MnFe2Ni (Pmmm)

This crystal was modelled from MnFe2Co (Pmmm; itself made from Fe3Co by substitution) by replacing Co by Ni.

PBE: plane-wave DFT (Quantum ESPRESSO), gave the structure
SevenNet-0: machine-learned potential, relaxed for itself
MS2: meta-GGA DFT (VASP), at the PBE geometry
vdW-DF-cx: plane-wave DFT (VASP), relaxed for itself

Computing times, on virtual CPUs of a shared server
Method | k-points | One run
PBE (Quantum ESPRESSO) | 14×10×10 | 3.9 min on 8 CPUs
vdW-DF-cx (VASP) | 14×10×10 | not given
MS2 (VASP) | 14×10×10 | not given
SevenNet-0 | n/a | under 1 s on 1 CPU
One run is the wall time to compute the 4-atom cell from scratch, at fixed geometry with those k-points, plus any analysis of its bands, orbitals and charges, which differs between methods.

The density of states is a broadened average over interpolated bands, and can be 20% or more from the value at the Fermi level itself. The formation energy's elemental references include antiferromagnetic fcc Mn. Bulk MnFe2Ni (MnFe2Ni) was computed with parallel spins. At its relaxed geometry under PBE, one antiparallel start ends about 210 meV per magnetic atom higher, and no other order was tried.

The crystal is orthorhombic, Pmmm (No. 47), with a = 2.881 Å, b = 4.026 Å, c = 4.078 Å. Its sites are Mn 1f (1/2, 1/2, 0); Fe 1g (0, 1/2, 1/2), 1d (1/2, 0, 1/2); Ni 1a (0, 0, 0).

At 0 K, SevenNet-0 finds no imaginary vibration in a supercell of 64 atoms. In PBE it is unstable against its elements.

Formation energy (eV/atom): PBE gives 0.052, SevenNet-0 gives 0.035, vdW-DF-cx gives 0.099
Spin moment per atom (μB): PBE gives 2.20, MS2 gives 2.24, vdW-DF-cx gives 2.01
Volume per atom (Å³): PBE gives 11.83, SevenNet-0 gives 11.81, vdW-DF-cx gives 11.22
Bulk modulus (GPa): SevenNet-0 gives 149
Density of states within 0.4 eV of E_F (states/eV per atom): PBE gives 1.06, MS2 gives 0.63, vdW-DF-cx gives 1.24

It has no band gap in PBE, and the states at the Fermi level are mainly Fe d, Ni d and Mn d. The force field MEAM has no result, as it relaxes the crystal to another structure.